Monoclinic ScV3CoO8 from first principles

The starting structure is that of ScMo3ZnO8 (P63mc), with Mo replaced by V, and Zn replaced by Co.

VASP relaxed the atoms and the lattice in PBE+U, with PBE PAW potentials (O, Sc_sv, V_pv, Co), a 520 eV cutoff, Gaussian smearing of 0.05 eV, U = 3.25 eV on V d, U = 3.32 eV on Co d and 5×5×3 k-points along the computed cell's own vectors. r2SCAN was run once at that geometry, with no U, from the same starting spins. The spins are collinear and spin–orbit coupling is left out, so no moment has an orbital part. An atom's moment is the part within a sphere round it, so the atoms' moments needn't add up to the cell's. In a test, such moments on V to Ni lay typically 0.2 to 0.4 μB from measured ordered moments. In a test, a search of spin orders like the one below ended with antiparallel spins for three in four known antiferromagnets, and with parallel ones for seven in eight ferromagnets.

Computing times, on virtual CPUs of a shared Intel Xeon server
Method | k-points | Work | Runs | Total CPU time
PBE+U (VASP) | 5×5×3 | 1 cell of 26 atoms, relaxed | 32 | 62 h
r2SCAN (VASP) | 5×5×3 | 1 cell of 26 atoms, fixed geometry | 1 | 4.4 h
A total includes any relaxation, mostly from another method's geometry, and further runs for band edges, spin states, other properties or references, whose cells and meshes can differ.

The PBE+U formation energy is against the pure elements, each relaxed by the same method but with no U on V or Co. It includes the fitted corrections of Wang et al. (2021) that the Materials Project uses: −0.687 eV for each O, −1.700 eV for each V and −1.638 eV for each Co. In a test on known compounds, such values lay typically 0.05 eV per atom from measured enthalpies, and over 0.18 in one case of ten. It doesn't show whether the crystal is stable against other compounds.

The crystal is monoclinic, Cc (No. 9), with a = 5.945 Å, b = 10.391 Å, c = 9.627 Å, β = 90.6°. These and the sites are of the conventional cell, and the computed one has 26 atoms.

Element | Site | Position | Spin moment in PBE+U (μB) | Spin moment in r2SCAN (μB)
O | 4a | 0.2502, 0.0841, 0.1497 | −0.02 | −0.02
O | 4a | 0.0138, 0.1617, 0.6449 | −0.05 | −0.06
O | 4a | 0.2620, 0.5904, 0.1449 | −0.05 | −0.06
O | 4a | 0.2202, 0.2564, 0.3684 | −0.06 | −0.08
O | 4a | 0.4943, 0.0178, 0.8707 | −0.06 | −0.07
O | 4a | 0.0116, 0.0048, 0.3533 | 0.01 | 0.02
O | 4a | 0.4940, 0.1671, 0.6373 | −0.03 | −0.04
O | 4a | 0.2729, 0.2418, 0.8705 | −0.04 | −0.05
Sc | 4a | 0.4944, 0.1684, 0.0252 | 0.00 | 0.01
V | 4a | 0.2522, 0.4188, 0.2494 | 1.82 | 1.65
V | 4a | 0.4967, 0.6620, 0.2451 | 1.04 | 1.10
V | 4a | 0.2393, 0.0812, 0.7445 | 1.04 | 1.11
Co | 4a | 0.4973, 0.1655, 0.4303 | −2.68 | −2.63

Property | Method and value
Net spin moment of the 26-atom cell | PBE+U gives 2.00 μB, r2SCAN gives 2.00 μB
Formation energy | PBE+U gives −2.615 eV/atom
Volume | PBE+U gives 11.44 Å³ per atom

In PBE+U the state given has antiparallel spins that don't cancel, and a gap at the computed k-points. Its spins started with sizes of 3 μB on V and 4 μB on Co. The crystal was first relaxed from a start with parallel spins, and two other patterns of signs were then tried at that geometry. The lower lay 22 meV per atom of Co or V below the first state, so it was relaxed in its turn and was taken further. The first had parallel spins, with a net moment of 14.00 μB for this cell. An order that wasn't tried may lie lower. While the symmetry was kept, the lowest of these states had partly filled d levels and no gap. So it was relaxed again with no symmetry, which lets the d orbitals fill otherwise. That lowered it by 36 meV per atom, and gave the structure and values here. The orders weren't compared again. Any distortions of under 0.02 Å were then averaged out. The crystal started in the space group P63mc and ended in Cc. That change may belong to this one state at 0 K, and need not be seen in a sample.